Relaxed structures: MgGeO3

In MgGeO3, every Ge atom was replaced by Si or Hf. Each began in the structure of MgGeO3, and the atoms and the lattice relaxed within its symmetry.

MgSiO3 (C2/c), relaxed in PBE (GPAW):
{"group": "C2/c", "cell": {"a": 9.532, "b": 8.962, "c": 5.071, "beta": 102.95}, "sites": [["Mg", "4e", 0, 0.097, 0.75], ["Mg", "4e", 0, 0.2702, 0.25], ["O", "8f", 0.1205, 0.2657, 0.631], ["O", "8f", 0.1206, 0.0919, 0.1411], ["O", "8f", 0.1477, 0.4423, 0.075], ["Si", "8f", 0.2024, 0.4096, 0.783]]}

MgSiO3 (C2/c), held on the lattice of MgGeO3, relaxed in PBE (GPAW):
{"group": "C2/c", "cell": {"a": 9.751, "b": 9.083, "c": 5.243, "beta": 101.11}, "sites": [["Mg", "4e", 0, 0.1008, 0.75], ["Mg", "4e", 0, 0.2672, 0.25], ["O", "8f", 0.1192, 0.2697, 0.629], ["O", "8f", 0.1216, 0.0935, 0.146], ["O", "8f", 0.1538, 0.4467, 0.0631], ["Si", "8f", 0.2046, 0.4104, 0.7741]]}
